Relaxed structures: In2AlSb3

The Al and In atoms of In2AlSb3 were arranged in different patterns on the sites that they share. All patterns used one cell of 12 atoms with 6 of these sites, and the atoms and the lattice relaxed.

In2AlSb3 (Fmmm), relaxed in PBEsol (VASP):
{"group": "Fmmm", "cell": {"a": 5.914, "b": 5.917, "c": 17.893}, "sites": [["Al", "4b", 0, 0, 0.5], ["In", "8i", 0, 0, 0.1702], ["Sb", "4a", 0, 0, 0], ["Sb", "8i", 0, 0, 0.3419]]}

In2AlSb3 (Fmmm), relaxed in r2SCAN (VASP):
{"group": "Fmmm", "cell": {"a": 5.965, "b": 5.972, "c": 18.006}, "sites": [["Al", "4b", 0, 0, 0.5], ["In", "8i", 0, 0, 0.1692], ["Sb", "4a", 0, 0, 0], ["Sb", "8i", 0, 0, 0.3412]]}

In2AlSb3 (Cmcm), relaxed in PBEsol (VASP):
{"group": "Cmcm", "cell": {"a": 5.868, "b": 18.943, "c": 5.498}, "sites": [["Al", "4c", 0, 0.448, 0.25], ["In", "4c", 0, 0.1225, 0.25], ["In", "4c", 0, 0.2178, 0.75], ["Sb", "4c", 0, 0.0522, 0.75], ["Sb", "4c", 0, 0.2863, 0.25], ["Sb", "4c", 0, 0.4022, 0.75]]}

In2AlSb3 (Cmcm), relaxed in r2SCAN (VASP) (doubtful: it relaxed to a cell whose proportions differ from the given one's by over 8%):
{"group": "Cmcm", "cell": {"a": 5.961, "b": 18.067, "c": 5.958}, "sites": [["Al", "4c", 0, 0.4218, 0.25], ["In", "4c", 0, 0.0908, 0.25], ["In", "4c", 0, 0.2514, 0.75], ["Sb", "4c", 0, 0.0825, 0.75], ["Sb", "4c", 0, 0.2657, 0.25], ["Sb", "4c", 0, 0.4225, 0.75]]}

In2AlSb3 (Cmmm), unstable to distortion according to a learned potential, relaxed in PBEsol (VASP):
{"group": "Cmmm", "cell": {"a": 5.932, "b": 17.863, "c": 5.917}, "sites": [["Al", "4i", 0, 0.1635, 0], ["In", "2b", 0, 0.5, 0], ["In", "2d", 0, 0, 0.5], ["In", "4j", 0, 0.3324, 0.5], ["Sb", "2a", 0, 0, 0], ["Sb", "2c", 0, 0.5, 0.5], ["Sb", "4i", 0, 0.324, 0], ["Sb", "4j", 0, 0.1649, 0.5]]}

In2AlSb3 (Cmmm), unstable to distortion according to a learned potential, relaxed in r2SCAN (VASP):
{"group": "Cmmm", "cell": {"a": 5.985, "b": 18.0, "c": 5.964}, "sites": [["Al", "4i", 0, 0.164, 0], ["In", "2b", 0, 0.5, 0], ["In", "2d", 0, 0, 0.5], ["In", "4j", 0, 0.3321, 0.5], ["Sb", "2a", 0, 0, 0], ["Sb", "2c", 0, 0.5, 0.5], ["Sb", "4i", 0, 0.3237, 0], ["Sb", "4j", 0, 0.1642, 0.5]]}
